Computed properties of LiCNi3 (Pm-3m)

This crystal was built from MgCNi3 (Pm-3m) by replacing Mg by Li.

How was it computed?
PBE: plane-wave DFT (VASP), gave the structure
PET-OMat-S: machine-learned potential, relaxed for itself
WC: all-electron DFT with the Wu-Cohen GGA (FLEUR), at the PBE geometry

Computing times, on virtual CPUs of a shared server
Method | k-points | One run
PBE (VASP) | 10×10×10 | not given
WC (FLEUR) | 10×10×10 | 15 min on 2 CPUs
PET-OMat-S | n/a | under 1 s on 1 CPU
One run is the wall time to compute the 5-atom cell from scratch, at fixed geometry with those k-points, plus any analysis of its bands, orbitals and charges, which differs between methods.

The formation energy's elemental references include diamond-cubic C. The plasma energy is the unscreened one, from the bands' slopes on the Fermi surface, which was sampled on a fine grid of its own, and not on the k-mesh. It is not the plasmon's energy, which is shifted by transitions between bands. Among metals that have been measured, Drude fits to optical data mostly come within 10% of such values for simple and noble metals. They are up to about 40% lower for transition metals and their compounds, and lower still for strongly correlated ones. The spins were started parallel, and another order may lie lower.

Where are the atoms?
Cubic, Pm-3m (No. 221), with a = 3.757 Å
C 1b (1/2, 1/2, 1/2)
Li 1a (0, 0, 0)
Ni 3c (0, 1/2, 1/2)

What does the calculation predict?
Formation energy (eV/atom): PBE gives −0.089, PET-OMat-S gives −0.096
Spin moment per atom (μB): PBE gives 0.12, WC gives 0.00
Volume per atom (Å³): PBE gives 10.61, PET-OMat-S gives 10.46
Drude plasma energy (mean over directions), in eV: PBE gives 3.13

It has no band gap in PBE, and the states at the Fermi level are mainly Ni d.

What is known of its stability?
At 0 K, PBE finds no imaginary vibration at the zone centre.